Relaxed structures: InAl2N3

In InAl2N3, every N atom was replaced by P or As. Each began in the structure of InAl2N3, and the atoms and the lattice relaxed within its symmetry.

InAl2P3 (Cmc21), relaxed in PBE (VASP):
{"group": "Cmc2_1", "cell": {"a": 11.951, "b": 6.903, "c": 6.542}, "sites": [["Al", "8b", 0.1694, 0.1641, 0.0065], ["In", "4a", 0, 0.3273, 0.5055], ["P", "4a", 0, 0.3139, 0.1124], ["P", "8b", 0.1769, 0.1566, 0.6405]]}

InAl2As3 (Cmc21), relaxed in PBE (VASP):
{"group": "Cmc2_1", "cell": {"a": 12.427, "b": 7.179, "c": 6.809}, "sites": [["Al", "8b", 0.1693, 0.164, 0.0063], ["As", "4a", 0, 0.3146, 0.1134], ["As", "8b", 0.1764, 0.1571, 0.6402], ["In", "4a", 0, 0.3278, 0.5054]]}
